Computed properties of TiPtSeSTe2 (P1)

This crystal was derived from ZrPtSe2Te2 (Cm; itself made from PtSe2 by substitution) by replacing Zr by Ti, then replacing 50% of the Se by S in an ordered pattern.

Method
VASP relaxed the cell in r2SCAN+rVV10, with PBE PAW potentials (S, Ti_sv, Se, Te, Pt), a 450 eV cutoff, Gaussian smearing of 0.1 eV. A copy was also relaxed with rev-vdW-DF2 (VASP).

Computing times, on virtual CPUs of a shared Intel Xeon server
Method | k-points | One run
r2SCAN+rVV10 (VASP) | 6×6×5 | 6.6 min on 16 CPUs
rev-vdW-DF2 (VASP) | 6×6×5 | 3.2 min on 16 CPUs
TM (VASP) | 6×6×5 | 8 min on 8 CPUs
One run is the wall time to compute the 12-atom cell from scratch, at fixed geometry with those k-points, plus any analysis of its bands, orbitals and charges, which differs between methods.

The formation energy's elemental references include the S8 molecule. The density of states is a broadened average over interpolated bands, and can be 20% or more from the value at the Fermi level itself.

Properties
Property | Method and value
Formation energy (eV/atom) | r2SCAN+rVV10 gives −0.796, rev-vdW-DF2 gives −0.714
Volume per atom (Å³) | r2SCAN+rVV10 gives 23.62, rev-vdW-DF2 gives 23.02
Density of states within 0.4 eV of E_F (states/eV per atom) | r2SCAN+rVV10 gives 0.23, rev-vdW-DF2 gives 0.30

It has no band gap in r2SCAN+rVV10.

Structure
The crystal is triclinic (P1). Its primitive cell in fractional coordinates:
a, b, c = 7.107, 7.08, 7.297 Å; α, β, γ = 75.89°, 75.3°, 118.09°
S 0.5468 0.7962 0.6727
S 0.9592 0.7121 0.3341
Se 0.0383 0.3118 0.1759
Se 0.4728 0.1982 0.8354
Ti 0.9525 0.9684 0.4706
Ti 0.4643 0.4798 0.9621
Te 0.4522 0.2163 0.3341
Te 0.9566 0.7165 0.8355
Te 0.0588 0.2842 0.673
Te 0.5548 0.7867 0.1702
Pt 0.0196 0.0133 0.0207
Pt 0.524 0.5164 0.5156